Relaxed structures: Au2AlSn

In Au2AlSn, every Au atom was replaced by Cu or Ag. Each began in the structure of Au2AlSn, and the atoms and the lattice relaxed within its symmetry.

Cu2AlSn (P-6m2), held on the lattice of Au2AlSn, relaxed in PBEsol (GPAW):
{"group": "P-6m2", "cell": {"a": 4.088, "c": 5.63}, "sites": [["Al", "1a", 0, 0, 0], ["Cu", "2i", "2/3", "1/3", 0.2274], ["Sn", "1d", "1/3", "2/3", 0.5]]}
